Relaxed structures: ZrTa2NbN4

In ZrTa2NbN4, every Zr atom was replaced by Ti or Hf. Each began in the structure of ZrTa2NbN4, and the atoms and the lattice relaxed within its symmetry.

ZrTa2NbN4 (P2/m), unstable to distortion according to a learned potential, relaxed in r2SCAN+rVV10 (VASP):
{"group": "P2/m", "cell": {"a": 5.428, "b": 3.141, "c": 5.457, "beta": 109.47}, "sites": [["N", "2m", 0.2536, 0, 0.2629], ["N", "2n", 0.2454, 0.5, 0.7368], ["Nb", "1b", 0, 0.5, 0], ["Ta", "1c", 0, 0, 0.5], ["Ta", "1h", 0.5, 0.5, 0.5], ["Zr", "1d", 0.5, 0, 0]]}

ZrTa2NbN4 (P2/m), unstable to distortion according to a learned potential, relaxed in PW91 (SIESTA):
{"group": "P2/m", "cell": {"a": 5.463, "b": 3.158, "c": 5.486, "beta": 109.49}, "sites": [["N", "2m", 0.2527, 0, 0.2621], ["N", "2n", 0.245, 0.5, 0.737], ["Nb", "1b", 0, 0.5, 0], ["Ta", "1c", 0, 0, 0.5], ["Ta", "1h", 0.5, 0.5, 0.5], ["Zr", "1d", 0.5, 0, 0]]}

TiTa2NbN4 (P2/m), unstable to distortion according to a learned potential, relaxed in r2SCAN+rVV10 (VASP):
{"group": "P2/m", "cell": {"a": 5.323, "b": 3.08, "c": 5.371, "beta": 109.31}, "sites": [["N", "2m", 0.2525, 0, 0.2598], ["N", "2n", 0.2465, 0.5, 0.7402], ["Nb", "1b", 0, 0.5, 0], ["Ta", "1d", 0.5, 0, 0], ["Ta", "1h", 0.5, 0.5, 0.5], ["Ti", "1c", 0, 0, 0.5]]}

TiTa2NbN4 (P2/m), unstable to distortion according to a learned potential, relaxed in PW91 (SIESTA):
{"group": "P2/m", "cell": {"a": 5.36, "b": 3.101, "c": 5.395, "beta": 109.35}, "sites": [["N", "2m", 0.2527, 0, 0.2591], ["N", "2n", 0.2475, 0.5, 0.7413], ["Nb", "1b", 0, 0.5, 0], ["Ta", "1d", 0.5, 0, 0], ["Ta", "1h", 0.5, 0.5, 0.5], ["Ti", "1c", 0, 0, 0.5]]}

HfTa2NbN4 (P2/m), unstable to distortion according to a learned potential, relaxed in r2SCAN+rVV10 (VASP):
{"group": "P2/m", "cell": {"a": 5.422, "b": 3.127, "c": 5.425, "beta": 109.49}, "sites": [["Hf", "1c", 0, 0, 0.5], ["N", "2m", 0.2581, 0, 0.2572], ["N", "2n", 0.2539, 0.5, 0.746], ["Nb", "1b", 0, 0.5, 0], ["Ta", "1d", 0.5, 0, 0], ["Ta", "1h", 0.5, 0.5, 0.5]]}

HfTa2NbN4 (P2/m), unstable to distortion according to a learned potential, relaxed in PW91 (SIESTA):
{"group": "P2/m", "cell": {"a": 5.458, "b": 3.15, "c": 5.465, "beta": 109.51}, "sites": [["Hf", "1d", 0.5, 0, 0], ["N", "2m", 0.2555, 0, 0.2587], ["N", "2n", 0.2514, 0.5, 0.744], ["Nb", "1b", 0, 0.5, 0], ["Ta", "1c", 0, 0, 0.5], ["Ta", "1h", 0.5, 0.5, 0.5]]}

TiTa2NbN4 (P2/m), held on the lattice of ZrTa2NbN4, relaxed in PBEsol (GPAW):
{"group": "P2/m", "cell": {"a": 5.4, "b": 3.121, "c": 5.416, "beta": 109.48}, "sites": [["N", "2m", 0.2572, 0, 0.2522], ["N", "2n", 0.2568, 0.5, 0.752], ["Nb", "1b", 0, 0.5, 0], ["Ta", "1c", 0, 0, 0.5], ["Ta", "1h", 0.5, 0.5, 0.5], ["Ti", "1d", 0.5, 0, 0]]}

TiTa2NbN4 (P2/m), held on the lattice of ZrTa2NbN4, relaxed in r2SCAN+rVV10 (VASP):
{"group": "P2/m", "cell": {"a": 5.429, "b": 3.141, "c": 5.457, "beta": 109.47}, "sites": [["N", "2m", 0.2599, 0, 0.2551], ["N", "2n", 0.258, 0.5, 0.7505], ["Nb", "1b", 0, 0.5, 0], ["Ta", "1c", 0, 0, 0.5], ["Ta", "1h", 0.5, 0.5, 0.5], ["Ti", "1d", 0.5, 0, 0]]}

TiTa2NbN4 (P2/m), held on the lattice of ZrTa2NbN4, relaxed in PW91 (SIESTA):
{"group": "P2/m", "cell": {"a": 5.463, "b": 3.158, "c": 5.486, "beta": 109.49}, "sites": [["N", "2m", 0.259, 0, 0.2549], ["N", "2n", 0.2571, 0.5, 0.7498], ["Nb", "1b", 0, 0.5, 0], ["Ta", "1c", 0, 0, 0.5], ["Ta", "1h", 0.5, 0.5, 0.5], ["Ti", "1d", 0.5, 0, 0]]}
